Computed properties of Ni6SiGe (R-3m)

Ni6SiGe was modelled from Ni3Si (Pm-3m) by making a 2 + 2 superlattice of Si and Ge (111) planes.

The geometry is from r2SCAN (VASP, 500 eV cutoff) under symmetry constraints. Values from PBEsol (GPAW) and the machine-learned potential MACE-MPA-0 follow a separate relaxation.

Computing times, on virtual CPUs of a shared Intel Xeon server
Method | k-points | One run
r2SCAN (VASP) | 8×8×8 | not given
PBEsol (GPAW) | 8×8×8 | 30 min on 8 CPUs
SCAN+rVV10 (VASP) | 8×8×8 | not given
MACE-MPA-0 | n/a | under 1 s on 1 CPU
One run is the wall time to compute the 16-atom cell from scratch, at fixed geometry with those k-points, plus any analysis of its bands, orbitals and charges, which differs between methods.

The properties listed below are for a state with no moment on Ni. The density of states is a broadened average over interpolated bands, and can be 20% or more from the value at the Fermi level itself.

The crystal is trigonal (R-3m). Its primitive cell in POSCAR format:
Ni6SiGe
1.0
4.9515 0 0
-2.4758 4.2881 0
0 -2.8588 8.0817
Ge Si Ni
2 2 12
Direct
0 0 0
0.75 0.5 0.25
0.2497 0.4995 0.7492
0.5003 0.0005 0.5008
0.4974 0.4991 0.9965
0.7476 0.9992 0.7468
0.0024 0.5008 0.5032
0.2526 0.0009 0.2535
0.4974 0.9948 0.9965
0.7476 0.4952 0.7468
0.0024 0.0048 0.5032
0.2526 0.5052 0.2535
0.0017 0.4991 0.9965
0.2517 0.9992 0.7468
0.4983 0.5008 0.5032
0.7483 0.0009 0.2535

At 0 K, MACE-MPA-0 finds no imaginary vibration in a supercell of 64 atoms.

Property | r2SCAN | PBEsol | MACE-MPA-0
Formation energy (eV/atom) | −0.349 | −0.431 | −0.359
Volume per atom (Å³) | 10.72 | 10.70 | 11.10
Bulk modulus (GPa) | n/a | n/a | 196
Density of states within 0.4 eV of E_F (states/eV per atom) | 0.63 | 0.65 | n/a

It has no band gap in r2SCAN, and the states at the Fermi level are mainly Ni d.